Relaxed structures: Pb7Se4Te3

In Pb7Se4Te3, every Pb atom was replaced by Cd, Sn or Hg. Each began in the structure of Pb7Se4Te3, and the atoms and the lattice relaxed within its symmetry.

Pb7Se4Te3 (R3m), relaxed in PBEsol:
{"group": "R3m", "cell": {"a": 4.418, "c": 75.694}, "sites": [["Pb", "3a", 0, 0, 0.1455], ["Pb", "3a", 0, 0, 0.2865], ["Pb", "3a", 0, 0, 0.4278], ["Pb", "3a", 0, 0, 0.5749], ["Pb", "3a", 0, 0, 0.71], ["Pb", "3a", 0, 0, 0.857], ["Pb", "3a", 0, 0, 0.9983], ["Se", "3a", 0, 0, 0.3544], ["Se", "3a", 0, 0, 0.5012], ["Se", "3a", 0, 0, 0.6425], ["Se", "3a", 0, 0, 0.9306], ["Te", "3a", 0, 0, 0.069], ["Te", "3a", 0, 0, 0.2159], ["Te", "3a", 0, 0, 0.7866]]}

Cd7Se4Te3 (R3m), unstable to distortion according to a learned potential, relaxed in PBEsol:
{"group": "R3m", "cell": {"a": 4.069, "c": 71.049}, "sites": [["Cd", "3a", 0, 0, 0.1458], ["Cd", "3a", 0, 0, 0.2868], ["Cd", "3a", 0, 0, 0.4276], ["Cd", "3a", 0, 0, 0.5755], ["Cd", "3a", 0, 0, 0.7092], ["Cd", "3a", 0, 0, 0.8572], ["Cd", "3a", 0, 0, 0.9979], ["Se", "3a", 0, 0, 0.3541], ["Se", "3a", 0, 0, 0.5012], ["Se", "3a", 0, 0, 0.6425], ["Se", "3a", 0, 0, 0.9308], ["Te", "3a", 0, 0, 0.0689], ["Te", "3a", 0, 0, 0.2161], ["Te", "3a", 0, 0, 0.7864]]}

Sn7Se4Te3 (R3m), relaxed in PBEsol:
{"group": "R3m", "cell": {"a": 4.314, "c": 73.636}, "sites": [["Se", "3a", 0, 0, 0.3542], ["Se", "3a", 0, 0, 0.5012], ["Se", "3a", 0, 0, 0.6425], ["Se", "3a", 0, 0, 0.9307], ["Sn", "3a", 0, 0, 0.1456], ["Sn", "3a", 0, 0, 0.2866], ["Sn", "3a", 0, 0, 0.4277], ["Sn", "3a", 0, 0, 0.575], ["Sn", "3a", 0, 0, 0.7098], ["Sn", "3a", 0, 0, 0.857], ["Sn", "3a", 0, 0, 0.9983], ["Te", "3a", 0, 0, 0.0688], ["Te", "3a", 0, 0, 0.2159], ["Te", "3a", 0, 0, 0.7867]]}

Hg7Se4Te3 (R3m), unstable to distortion according to a learned potential, relaxed in PBEsol:
{"group": "R3m", "cell": {"a": 4.094, "c": 71.197}, "sites": [["Hg", "3a", 0, 0, 0.1454], ["Hg", "3a", 0, 0, 0.2868], ["Hg", "3a", 0, 0, 0.4276], ["Hg", "3a", 0, 0, 0.5751], ["Hg", "3a", 0, 0, 0.7097], ["Hg", "3a", 0, 0, 0.8573], ["Hg", "3a", 0, 0, 0.998], ["Se", "3a", 0, 0, 0.3546], ["Se", "3a", 0, 0, 0.5011], ["Se", "3a", 0, 0, 0.6425], ["Se", "3a", 0, 0, 0.9304], ["Te", "3a", 0, 0, 0.0692], ["Te", "3a", 0, 0, 0.2159], ["Te", "3a", 0, 0, 0.7862]]}

Hg7Se4Te3 (R3m), held on the lattice of Pb7Se4Te3, relaxed in r2SCAN:
{"group": "R3m", "cell": {"a": 4.476, "c": 76.678}, "sites": [["Hg", "3a", 0, 0, 0.1381], ["Hg", "3a", 0, 0, 0.2783], ["Hg", "3a", 0, 0, 0.4203], ["Hg", "3a", 0, 0, 0.5677], ["Hg", "3a", 0, 0, 0.7003], ["Hg", "3a", 0, 0, 0.8485], ["Hg", "3a", 0, 0, 0.9891], ["Se", "3a", 0, 0, 0.3625], ["Se", "3a", 0, 0, 0.51], ["Se", "3a", 0, 0, 0.6518], ["Se", "3a", 0, 0, 0.9399], ["Te", "3a", 0, 0, 0.0762], ["Te", "3a", 0, 0, 0.2236], ["Te", "3a", 0, 0, 0.7937]]}

Hg7Se4Te3 (R3m), held on the lattice of Pb7Se4Te3, relaxed in PBEsol:
{"group": "R3m", "cell": {"a": 4.417, "c": 75.677}, "sites": [["Hg", "3a", 0, 0, 0.1383], ["Hg", "3a", 0, 0, 0.2779], ["Hg", "3a", 0, 0, 0.4225], ["Hg", "3a", 0, 0, 0.5672], ["Hg", "3a", 0, 0, 0.7025], ["Hg", "3a", 0, 0, 0.8488], ["Hg", "3a", 0, 0, 0.9899], ["Se", "3a", 0, 0, 0.3632], ["Se", "3a", 0, 0, 0.5087], ["Se", "3a", 0, 0, 0.6512], ["Se", "3a", 0, 0, 0.9383], ["Te", "3a", 0, 0, 0.0769], ["Te", "3a", 0, 0, 0.2219], ["Te", "3a", 0, 0, 0.7926]]}
